Cs4TlI3Cl2 (P1)

Cs4TlI3Cl2 was modelled from Cs4TlCl5 (I4) by replacing 60% of the Cl by I in an ordered pattern.

The geometry is from r2SCAN (our DFT code, 500 eV cutoff). Single-point runs followed with the hybrid HSE06 (VASP). Values from PBEsol (our DFT code) follow a separate relaxation.

Computing times, on virtual CPUs of a shared AMD EPYC server
Method | k-points | One run
r2SCAN (our DFT code) | 4×4×4 | 2 min on 2 CPUs
PBEsol (our DFT code) | 4×4×4 | 1.9 min on 1 CPU
TASK (VASP) | 4×4×4 | not given
r2SCAN+SOC (our DFT code) | 4×4×4 | 1.9 min on 6 CPUs
HSE06 (VASP) | 2×2×2 | not given
HISS+SOC (our DFT code) | 2×2×2 | 2.9 min on 4 CPUs
One run is the wall time to compute the 10-atom cell from scratch, at fixed geometry with those k-points, plus any analysis of its bands, orbitals and charges, which differs between methods.

Spin-orbit coupling is left out of the properties listed below, though the crystal holds I and Tl. The formation energy's elemental references include the I2 molecule.

Property | r2SCAN | HSE06 | PBEsol
Band gap (eV) | 4.22 | 4.72 | 3.79
Formation energy (eV/atom) | −1.807 | n/a | −1.614
Volume per atom (Å³) | 50.42 | n/a | 47.78
Bulk modulus (GPa) | n/a | n/a | 11
Harmonic-mean electron mass (m_e) | 1.296 | n/a | n/a
Long-wavelength refractive index | 1.67 | n/a | 1.75

In r2SCAN the gap is nearly direct; the conduction edge is mainly Tl p.

At 0 K, r2SCAN finds a vibration that is very soft or unstable. Its r2SCAN energy of mixing from Cs4TlCl5 and Cs4TlI5 in the I4 structure is +14 meV/atom.

The crystal is triclinic (P1). Its primitive cell in POSCAR format:
Cs4TlI3Cl2
1.0
-5.7406 -3.6949 5.7555
5.8663 -3.8981 -5.7615
5.705 3.7042 5.7259
Cl I Cs Tl
2 3 4 1
Direct
0.9299 0.9233 0.0055
0.6011 0.8004 0.3819
0.207 0.5927 0.7914
0.4102 0.2178 0.6364
0.7807 0.4004 0.1907
0.0968 0.2846 0.3665
0.7158 0.0754 0.7836
0.8867 0.719 0.615
0.2969 0.898 0.2052
0.5377 0.5513 0.0238